Relaxed structures: BiFeO3

In BiFeO3, one Bi atom in 6 was replaced by Cd, Sn or Pb. All runs used one cell of 30 atoms, in which the atoms and the lattice relaxed.

Cd substituting for Bi in BiFeO3 (R3c), 1 in 6, spin-polarized, relaxed in PBE (Quantum ESPRESSO):
30
Lattice="-5.5672 0 0 2.7836 -4.8214 0 0 0 13.8862" pbc="T T T"
Bi 0 0 0.053
O -3.932 -2.719 0.702
O -1.246 -2.046 0.702
O -3.172 -0.056 0.702
Fe 0 -3.214 1.594
Bi -2.784 -1.607 2.433
O 1.111 -4.329 2.969
O -1.521 -3.619 2.969
O 0.41 -1.694 2.969
Fe 0 0 3.955
Bi 0 -3.214 4.712
O -3.208 -3.226 5.221
O -1.169 -1.165 5.221
O -3.974 -0.43 5.221
Fe -2.784 -1.607 6.107
Cd 0 0 7.068
O -1.741 -2.833 7.581
O -4.367 -1.897 7.581
O -2.243 -0.091 7.581
Fe 0 -3.214 8.418
Bi -2.784 -1.607 9.218
O -1.123 -4.328 9.908
O 1.526 -3.63 9.908
O -0.402 -1.685 9.908
Fe 0 0 10.788
Bi 0 -3.214 11.574
O -2.39 -3.293 12.25
O -4.44 -1.105 12.25
O -1.52 -0.423 12.25
Fe -2.784 -1.607 13.129
